Computed properties of YAlO3 (R32)

YAlO3 was built from InAlO3 (R32; itself made from In2O3 by substitution) by replacing In by Y.

Quantum ESPRESSO relaxed the cell in PBE, with GBRV 1.5 ultrasoft PBE pseudopotentials, cutoffs of 50 Ry for the orbitals and 400 Ry for the density, and Gaussian smearing of 0.02 eV. That geometry also served for the hybrid HSE06@PBE (GPAW) and rSCAN (VASP). A copy was also relaxed with the machine-learned potential MACE-MPA-0.

Computing times, on virtual CPUs of a shared server
Method | k-points | One run
PBE (Quantum ESPRESSO) | 6×6×6 | 1.9 min on 2 CPUs
rSCAN (VASP) | 6×6×6 | not given
HSE06@PBE (GPAW) | 3×3×3 | not given
MACE-MPA-0 | n/a | under 1 s on 1 CPU
One run is the wall time to compute the 10-atom cell from scratch, at fixed geometry with those k-points, plus any analysis of its bands, orbitals and charges, which differs between methods.

The crystal is trigonal (R32). Its primitive cell in extended XYZ format, in Å:
10
Lattice="2.6899 1.553 4.6518 -2.6899 1.553 4.6518 0 -3.106 4.6518" pbc="T T T"
O 0.923 1.598 6.978
O 0.923 -1.598 6.978
O -1.845 0 6.978
O 1.978 0.32 4.652
O -1.266 1.553 4.652
O -0.712 -1.873 4.652
Al 0 0 1.424
Al 0 0 12.531
Y 0 0 5.437
Y 0 0 8.518

Y has 6 O at 2.15 to 2.40 Å; Al has 6 O at 1.98 to 2.01 Å.

At 0 K, MACE-MPA-0 finds no imaginary vibration in a supercell of 80 atoms.

Band gap (eV): PBE gives 4.15, HSE06@PBE gives 5.91, rSCAN gives 4.77
Formation energy (eV/atom): PBE gives −3.081, MACE-MPA-0 gives −3.242
Volume per atom (Å³): PBE gives 11.66, MACE-MPA-0 gives 11.72
Bulk modulus (GPa): MACE-MPA-0 gives 173

In PBE the gap is indirect; the valence edge is mainly O p.